Relaxed structures: HfZr2TiO8

A uniaxial stress strained HfZr2TiO8 along [100]. Positive strain is tensile. Indices refer to the conventional cell of the ordered crystal (Cm). The atoms and the rest of the lattice relaxed, so that the only stress is the imposed one.

HfZr2TiO8 (Cm), relaxed in PBE (Quantum ESPRESSO):
{"group": "Cm", "cell": {"a": 11.199, "b": 3.974, "c": 7.913, "beta": 110.67}, "sites": [["Hf", "2a", 0.2575, 0.5, 0.6301], ["O", "2a", 0.0346, 0.5, 0.0185], ["O", "2a", 0.0537, 0.5, 0.5258], ["O", "2a", 0.1864, 0, 0.0944], ["O", "2a", 0.2097, 0, 0.6036], ["O", "2a", 0.3008, 0.5, 0.3973], ["O", "2a", 0.3021, 0.5, 0.9036], ["O", "2a", 0.4553, 0.5, 0.219], ["O", "2a", 0.4588, 0.5, 0.7365], ["Ti", "2a", 0.496, 0.5, 0.0025], ["Zr", "2a", 0.0042, 0, 0.4996], ["Zr", "2a", 0.2409, 0.5, 0.119]]}

HfZr2TiO8 (Cm), +0.75% uniaxial strain along [100], relaxed in PBE (Quantum ESPRESSO):
{"group": "Cm", "cell": {"a": 11.283, "b": 3.966, "c": 7.902, "beta": 110.96}, "sites": [["Hf", "2a", 0.2425, 0, 0.3712], ["O", "2a", 0.0421, 0, 0.2632], ["O", "2a", 0.045, 0, 0.7804], ["O", "2a", 0.1974, 0, 0.0968], ["O", "2a", 0.1985, 0, 0.6033], ["O", "2a", 0.291, 0.5, 0.3992], ["O", "2a", 0.3142, 0.5, 0.9074], ["O", "2a", 0.4456, 0, 0.471], ["O", "2a", 0.4648, 0, 0.9797], ["Ti", "2a", 0.0039, 0, 0.9964], ["Zr", "2a", 0.2591, 0, 0.8822], ["Zr", "2a", 0.4959, 0.5, 0.4991]]}

HfZr2TiO8 (Cm), +1.5% uniaxial strain along [100], relaxed in PBE (Quantum ESPRESSO):
{"group": "Cm", "cell": {"a": 11.367, "b": 3.958, "c": 7.89, "beta": 111.28}, "sites": [["Hf", "2a", 0.2426, 0, 0.3725], ["O", "2a", 0.043, 0, 0.2627], ["O", "2a", 0.0452, 0, 0.7798], ["O", "2a", 0.197, 0, 0.0973], ["O", "2a", 0.1978, 0, 0.6039], ["O", "2a", 0.2918, 0.5, 0.4027], ["O", "2a", 0.3147, 0.5, 0.9095], ["O", "2a", 0.445, 0, 0.4671], ["O", "2a", 0.4641, 0, 0.9778], ["Ti", "2a", 0.0039, 0, 0.9955], ["Zr", "2a", 0.259, 0, 0.8834], ["Zr", "2a", 0.4959, 0.5, 0.4979]]}

HfZr2TiO8 (Cm), +2.25% uniaxial strain along [100], relaxed in PBE (Quantum ESPRESSO):
{"group": "Cm", "cell": {"a": 11.451, "b": 3.949, "c": 7.879, "beta": 111.59}, "sites": [["Hf", "2a", 0.2427, 0, 0.3738], ["O", "2a", 0.044, 0, 0.2623], ["O", "2a", 0.0455, 0, 0.7792], ["O", "2a", 0.1965, 0, 0.0977], ["O", "2a", 0.1971, 0, 0.6045], ["O", "2a", 0.2926, 0.5, 0.4063], ["O", "2a", 0.3152, 0.5, 0.9117], ["O", "2a", 0.4442, 0, 0.4631], ["O", "2a", 0.4634, 0, 0.9758], ["Ti", "2a", 0.0039, 0, 0.9946], ["Zr", "2a", 0.2589, 0, 0.8846], ["Zr", "2a", 0.496, 0.5, 0.4967]]}

HfZr2TiO8 (Cm), +2.25% uniaxial strain along [100], other dimensions held, relaxed in PBE (Quantum ESPRESSO):
{"group": "Cm", "cell": {"a": 11.451, "b": 3.974, "c": 7.936, "beta": 111.09}, "sites": [["Hf", "2a", 0.2425, 0, 0.372], ["O", "2a", 0.0442, 0, 0.2638], ["O", "2a", 0.0455, 0, 0.7805], ["O", "2a", 0.1965, 0, 0.0967], ["O", "2a", 0.1972, 0, 0.6035], ["O", "2a", 0.2924, 0.5, 0.4013], ["O", "2a", 0.3152, 0.5, 0.9094], ["O", "2a", 0.4445, 0, 0.4686], ["O", "2a", 0.4629, 0, 0.9778], ["Ti", "2a", 0.0041, 0, 0.9954], ["Zr", "2a", 0.2589, 0, 0.8829], ["Zr", "2a", 0.4961, 0.5, 0.4981]]}
